Relaxed structures: Ge7Si4C

One point defect at a time was put into Ge7Si4C: Si vacancy (site 3 of 4); Ge-on-Si antisite (site 4 of 4); H interstitial. The perfect cell has 36 atoms. Its lattice was held, and the atoms relaxed.

A neutral Si vacancy (site 3 of 4) in Ge7Si4C (Cm), 36-atom cell, relaxed in r2SCAN:
35
Lattice="-7.1242 -5.7212 0.0054 -7.1242 5.7212 0.0054 2.5185 0 -8.7796" pbc="T T T"
Si -0.386 -1.878 -8.457
Si -7.511 -0.029 -8.451
Si -0.411 1.907 -8.434
Ge -3.84 -3.814 -7.89
Ge -3.894 0.01 -7.941
Ge -3.894 3.804 -7.941
Ge -4.162 1.907 -6.471
Ge -4.144 -1.929 -6.425
Ge -11.268 0.022 -6.42
Ge -7.022 -0.031 -6.058
Ge -7.022 3.845 -6.058
Ge -7.004 -3.814 -6.042
C -6.016 1.907 -5.565
C -5.974 -1.937 -5.499
C 1.15 0.03 -5.504
Si -2.165 1.907 -5.097
Si -2.123 -1.946 -4.981
Si -9.247 0.039 -4.976
Ge -9.549 -1.937 -3.706
Ge -2.425 0.03 -3.711
Ge -5.679 -1.947 -3.476
Ge -12.803 0.04 -3.47
Ge -6.003 1.907 -3.546
Ge -9.055 1.907 -3.436
Si -4.335 -3.814 -2.672
Si -4.629 0.06 -2.705
Si -4.629 3.754 -2.705
Si -7.743 -1.87 -2.205
Si -0.619 -0.037 -2.211
Ge -8.037 0.179 -0.966
Ge -8.037 3.635 -0.966
Ge -8.002 -3.814 -0.837
Ge -11.361 -1.917 -0.281
Ge -4.237 0.01 -0.286
Ge -11.323 1.907 -0.219

A neutral Si vacancy (site 3 of 4) in Ge7Si4C (Cm), 36-atom cell, relaxed in PBEsol:
35
Lattice="-7.1096 -5.7096 0.011 -7.1096 5.7096 0.011 2.5202 0 -8.7666" pbc="T T T"
Si -0.354 -1.88 -8.451
Si -7.463 -0.024 -8.44
Si -0.402 1.903 -8.415
Ge -3.834 -3.806 -7.872
Ge -3.895 0.012 -7.931
Ge -3.895 3.794 -7.931
Ge -4.143 -1.922 -6.404
Ge -11.253 0.019 -6.393
Ge -4.166 1.903 -6.439
Ge -6.968 -3.806 -6.021
Ge -6.994 -0.029 -6.039
Ge -6.994 3.835 -6.039
C -5.966 -1.933 -5.484
C 1.143 0.029 -5.495
C -6.012 1.903 -5.543
Si -2.147 1.903 -5.092
Si -2.118 -1.956 -4.969
Si -9.227 0.052 -4.958
Ge -9.532 -1.93 -3.687
Ge -2.423 0.027 -3.698
Ge -5.663 -1.947 -3.472
Ge -12.772 0.044 -3.461
Ge -6.037 1.903 -3.52
Ge -8.98 1.903 -3.374
Si -4.306 -3.806 -2.666
Si -4.628 0.071 -2.691
Si -4.628 3.736 -2.691
Si -7.718 -1.846 -2.189
Si -0.608 -0.057 -2.2
Ge -8.011 0.268 -1.016
Ge -8.011 3.539 -1.016
Ge -7.988 -3.806 -0.843
Ge -11.337 -1.906 -0.265
Ge -4.228 0.003 -0.276
Ge -11.301 1.903 -0.204

A neutral Ge-on-Si antisite (site 4 of 4) in Ge7Si4C (Cm), 36-atom cell, relaxed in r2SCAN:
36
Lattice="-7.1242 -5.7212 0.0054 -7.1242 5.7212 0.0054 2.5185 0 -8.7796" pbc="T T T"
Ge -0.384 -1.907 -8.428
Si -7.512 -0.002 -8.421
Si -0.388 1.909 -8.426
Ge -3.862 -3.817 -7.894
Ge -3.862 0.003 -7.894
Ge -3.843 3.814 -7.893
Ge -4.159 -1.907 -6.457
Ge -11.287 -0.001 -6.45
Ge -4.163 1.908 -6.456
Ge -7.007 -3.817 -6.034
Ge -7.007 0.003 -6.034
Ge -7 3.814 -6.006
C -5.99 -1.907 -5.5
C 1.135 -0.005 -5.503
C -5.989 1.912 -5.498
Si -2.163 -1.907 -5.078
Si -9.288 0.002 -5.078
Si -2.164 1.905 -5.083
Ge -9.518 -1.907 -3.724
Ge -2.394 -0.001 -3.724
Ge -9.518 1.908 -3.719
Ge -5.717 -1.907 -3.483
Ge -12.836 0.002 -3.481
Ge -5.712 1.905 -3.486
Si -4.522 -3.816 -2.684
Si -4.522 0.002 -2.684
Si -4.52 3.814 -2.679
Si -7.744 -1.907 -2.216
Si -0.611 0.005 -2.227
Si -7.735 1.902 -2.222
Ge -7.999 -3.815 -0.869
Ge -7.999 0.001 -0.869
Ge -7.956 3.814 -0.885
Ge -4.226 0.029 -0.258
Ge -11.35 1.879 -0.253
Ge -11.322 -1.907 -0.239

A neutral Ge-on-Si antisite (site 4 of 4) in Ge7Si4C (Cm), 36-atom cell, relaxed in PBEsol:
36
Lattice="-7.1096 -5.7096 0.011 -7.1096 5.7096 0.011 2.5202 0 -8.7666" pbc="T T T"
Ge -0.373 -1.903 -8.4
Si -7.486 -0.002 -8.385
Si -0.377 1.905 -8.396
Ge -3.857 -3.809 -7.878
Ge -3.857 0.003 -7.878
Ge -3.836 3.806 -7.875
Ge -4.157 -1.903 -6.434
Ge -11.271 -0.001 -6.422
Ge -4.161 1.904 -6.433
Ge -6.96 -3.809 -6.003
Ge -6.96 0.003 -6.003
Ge -6.955 3.806 -5.975
C -5.977 -1.903 -5.486
C 1.133 -0.005 -5.495
C -5.976 1.908 -5.484
Si -2.145 -1.903 -5.085
Si -9.254 0.002 -5.08
Si -2.145 1.901 -5.091
Ge -9.505 -1.903 -3.72
Ge -2.395 -0.001 -3.725
Ge -9.504 1.904 -3.714
Ge -5.701 -1.903 -3.48
Ge -12.805 0.001 -3.473
Ge -5.695 1.902 -3.484
Si -4.513 -3.808 -2.668
Si -4.513 0.002 -2.668
Si -4.511 3.806 -2.662
Si -7.724 -1.903 -2.219
Si -0.604 0.006 -2.236
Si -7.714 1.898 -2.225
Ge -7.993 -3.807 -0.871
Ge -7.993 0.001 -0.871
Ge -7.946 3.806 -0.887
Ge -11.3 -1.903 -0.22
Ge -4.221 0.03 -0.244
Ge -11.331 1.873 -0.233

A neutral H interstitial in Ge7Si4C (Cm), 36-atom cell, relaxed in r2SCAN:
37
Lattice="-7.1242 -5.7212 0.0054 -7.1242 5.7212 0.0054 2.5185 0 -8.7796" pbc="T T T"
Si -0.402 -1.885 -8.42
Si -7.474 0.068 -8.399
Si -0.383 1.84 -8.404
Ge -3.824 -3.873 -7.955
Ge -3.808 3.815 -7.903
Ge -3.906 -0.062 -7.803
Ge -4.154 1.933 -6.452
Ge -4.095 -2.069 -6.432
Ge -11.284 -0.016 -6.447
Ge -7.094 0.522 -6.06
Ge -6.953 -4.065 -6.009
Ge -6.985 3.892 -6.018
H -6.493 -1.636 -5.837
C 1.138 -0.079 -5.492
C -5.992 2.147 -5.499
C -5.848 -2.438 -5.447
Si -2.13 -1.915 -5.054
Si -9.283 0.127 -5.107
Si -2.137 1.893 -5.083
Ge -9.458 -1.855 -3.794
Ge -2.423 0 -3.719
Ge -9.515 1.934 -3.65
Ge -5.708 -2.013 -3.474
Ge -12.82 -0.033 -3.454
Ge -5.702 1.963 -3.476
Si -4.577 -0.029 -2.738
Si -4.434 3.822 -2.651
Si -4.508 -3.846 -2.636
Si -7.737 -1.918 -2.228
Si -0.624 -0.019 -2.232
Si -7.71 1.913 -2.177
Ge -8.015 -3.832 -0.887
Ge -7.966 -0.016 -0.851
Ge -7.991 3.821 -0.841
Ge -4.275 -0.013 -0.269
Ge -11.31 1.908 -0.258
Ge -11.25 -1.894 -0.179

A neutral H interstitial in Ge7Si4C (Cm), 36-atom cell, relaxed in PBEsol:
37
Lattice="-7.1096 -5.7096 0.011 -7.1096 5.7096 0.011 2.5202 0 -8.7666" pbc="T T T"
Si -0.402 -1.875 -8.397
Si -0.384 1.827 -8.386
Si -7.438 0.078 -8.333
Ge -3.822 -3.875 -7.952
Ge -3.795 3.814 -7.897
Ge -3.912 -0.064 -7.769
Ge -4.092 -2.081 -6.413
Ge -11.268 -0.017 -6.418
Ge -4.146 1.947 -6.429
Ge -6.929 -4.074 -5.992
Ge -6.977 0.484 -5.981
Ge -6.955 3.889 -5.997
H -6.487 -1.649 -5.842
C 1.138 -0.085 -5.481
C -5.96 2.181 -5.475
C -5.835 -2.457 -5.44
Si -2.115 -1.917 -5.053
Si -9.235 0.136 -5.132
Si -2.122 1.891 -5.081
Ge -9.442 -1.832 -3.801
Ge -2.435 -0.002 -3.718
Ge -9.499 1.919 -3.642
Ge -5.701 -2.009 -3.482
Ge -5.677 1.982 -3.467
Ge -12.79 -0.034 -3.443
Si -4.585 -0.026 -2.73
Si -4.5 -3.835 -2.621
Si -4.408 3.827 -2.623
Si -7.721 -1.91 -2.232
Si -0.624 -0.024 -2.245
Si -7.685 1.908 -2.176
Ge -8.018 -3.825 -0.898
Ge -7.961 -0.016 -0.848
Ge -7.99 3.814 -0.841
Ge -4.292 -0.014 -0.263
Ge -11.213 -1.876 -0.153
Ge -11.285 1.896 -0.238
